Relaxed structures: Sn2GeSi

In Sn2GeSi, every Sn atom was replaced by C or Pb. Each began in the structure of Sn2GeSi, and the atoms and the lattice relaxed within its symmetry.

C2GeSi (C2/m), unstable to distortion according to a learned potential, relaxed in PBE (VASP):
{"group": "C2/m", "cell": {"a": 9.341, "b": 2.79, "c": 7.005, "beta": 94.65}, "sites": [["C", "4i", 0.051, 0.5, 0.4286], ["C", "4i", 0.2152, 0.5, 0.4557], ["Ge", "4i", 0.0066, 0, 0.2119], ["Si", "4i", 0.2452, 0.5, 0.159]]}

Pb2GeSi (C2/m), held on the lattice of Sn2GeSi, relaxed in PBE (VASP):
{"group": "C2/m", "cell": {"a": 14.193, "b": 4.31, "c": 7.587, "beta": 99.88}, "sites": [["Ge", "4i", 0.0478, 0, 0.8802], ["Pb", "4i", 0.0173, 0.5, 0.3151], ["Pb", "4i", 0.2264, 0.5, 0.3681], ["Si", "4i", 0.2177, 0, 0.9483]]}
